In2BAlSbAs3 (Cm)

This crystal was modelled from In2GaAlSb4 (Cm; itself made from InGaSb2 by substitution) by replacing 75% of the Sb by As in an ordered pattern, then replacing Ga by B.

Structure relaxed by PBEsol in the program VASP. Relaxed separately: the machine-learned potential MACE-MPA-0.

Computing times, on virtual CPUs of a shared server
Method | k-points | One run
PBEsol (VASP) | 9×9×5 | 2.6 min on 12 CPUs
MACE-MPA-0 | n/a | under 1 s on 1 CPU
One run is the wall time to compute the 8-atom cell from scratch, at fixed geometry with those k-points, plus any analysis of its bands, orbitals and charges, which differs between methods.

The density of states is a broadened average over interpolated bands, and can be 20% or more from the value at the Fermi level itself.

Method | Formation energy (eV/atom) | Volume per atom (Å³) | Bulk modulus (GPa) | Density of states at E_F (states/eV per atom)
PBEsol | 0.093 | 24.28 | n/a | 0.11
MACE-MPA-0 | 0.061 | 25.36 | 54 | n/a

It has no band gap in PBEsol.

At 0 K, MACE-MPA-0 finds no imaginary vibration in a supercell of 64 atoms. In PBEsol it is unstable against its elements.

The crystal is monoclinic (Cm). Its primitive cell in extended XYZ format, in Å:
8
Lattice="6.9146 -2.017 0.0438 6.9146 2.017 0.0438 -1.2097 0 6.9572" pbc="T T T"
Al 6.264 0 3.537
B -1.08 0 6.926
In 2.455 0 5.211
In 9.943 0 1.786
Sb 10.513 0 6.686
As -0.155 0 4.974
As 3.854 0 3.087
As 7.404 0 1.124